Relaxed structures: Zn6S5Se

In Zn6S5Se, one S atom in 20 (site 3 of 5) was replaced by P or Cl. All runs used one cell of 48 atoms, in which the atoms and the lattice relaxed.

Zn6S5Se (P3m1), relaxed in PBEsol (VASP):
{"group": "P3m1", "cell": {"a": 3.816, "c": 18.739}, "sites": [["S", "1a", 0, 0, 0.8747], ["S", "1b", "1/3", "2/3", 0.0393], ["S", "1b", "1/3", "2/3", 0.7106], ["S", "1c", "2/3", "1/3", 0.2034], ["S", "1c", "2/3", "1/3", 0.5465], ["Se", "1a", 0, 0, 0.3761], ["Zn", "1a", 0, 0, 0.5062], ["Zn", "1a", 0, 0, 0.9988], ["Zn", "1b", "1/3", "2/3", 0.1632], ["Zn", "1b", "1/3", "2/3", 0.8344], ["Zn", "1c", "2/3", "1/3", 0.3265], ["Zn", "1c", "2/3", "1/3", 0.6703]]}

P substituting for S (site 3 of 5) in Zn6S5Se (P3m1), 1 in 20, relaxed in PBEsol (VASP):
{"group": "P3m1", "cell": {"a": 7.623, "c": 18.84}, "sites": [["P", "1a", 0, 0, 0.7952], ["S", "1a", 0, 0, 0.4532], ["S", "1b", "1/3", "2/3", 0.2891], ["S", "1b", "1/3", "2/3", 0.9603], ["S", "1c", "2/3", "1/3", 0.1266], ["S", "3d", 0.1668, 0.3335, 0.1251], ["S", "3d", 0.3328, 0.1664, 0.2891], ["S", "3d", 0.3355, 0.1678, 0.9616], ["S", "3d", 0.5003, 0.0007, 0.4526], ["S", "3d", 0.5006, 0.0011, 0.7968], ["Se", "1c", "2/3", "1/3", 0.6237], ["Se", "3d", 0.167, 0.334, 0.6224], ["Zn", "1a", 0, 0, 0.3297], ["Zn", "1a", 0, 0, 0.6759], ["Zn", "1b", "1/3", "2/3", 0.1656], ["Zn", "1b", "1/3", "2/3", 0.8367], ["Zn", "1c", "2/3", "1/3", 0.0033], ["Zn", "1c", "2/3", "1/3", 0.4935], ["Zn", "3d", 0.0008, 0.5004, 0.675], ["Zn", "3d", 0.1664, 0.3329, 0.0012], ["Zn", "3d", 0.1672, 0.3345, 0.4927], ["Zn", "3d", 0.3267, 0.1634, 0.8379], ["Zn", "3d", 0.3325, 0.1662, 0.1657], ["Zn", "3d", 0.5002, 0.0003, 0.3291]]}

Cl substituting for S (site 3 of 5) in Zn6S5Se (P3m1), 1 in 20, relaxed in PBEsol (VASP) (doubtful):
{"group": "P3m1", "cell": {"a": 7.676, "c": 18.857}, "sites": [["Cl", "1a", 0, 0, 0.7942], ["S", "1a", 0, 0, 0.4539], ["S", "1b", "1/3", "2/3", 0.2895], ["S", "1b", "1/3", "2/3", 0.9618], ["S", "1c", "2/3", "1/3", 0.1271], ["S", "3d", 0.0025, 0.5012, 0.7961], ["S", "3d", 0.1666, 0.3332, 0.126], ["S", "3d", 0.3328, 0.1664, 0.2898], ["S", "3d", 0.3332, 0.1666, 0.962], ["S", "3d", 0.5001, 0.0003, 0.4528], ["Se", "1c", "2/3", "1/3", 0.6226], ["Se", "3d", 0.1696, 0.3392, 0.6229], ["Zn", "1a", 0, 0, 0.3298], ["Zn", "1a", 0, 0, 0.661], ["Zn", "1b", "1/3", "2/3", 0.1662], ["Zn", "1b", "1/3", "2/3", 0.8394], ["Zn", "1c", "2/3", "1/3", 0.0041], ["Zn", "1c", "2/3", "1/3", 0.4916], ["Zn", "3d", 0.1671, 0.3341, 0.0028], ["Zn", "3d", 0.1673, 0.3347, 0.4919], ["Zn", "3d", 0.3328, 0.1664, 0.1665], ["Zn", "3d", 0.3545, 0.1773, 0.8403], ["Zn", "3d", 0.5, 0.0001, 0.329], ["Zn", "3d", 0.5018, 0.0035, 0.673]]}
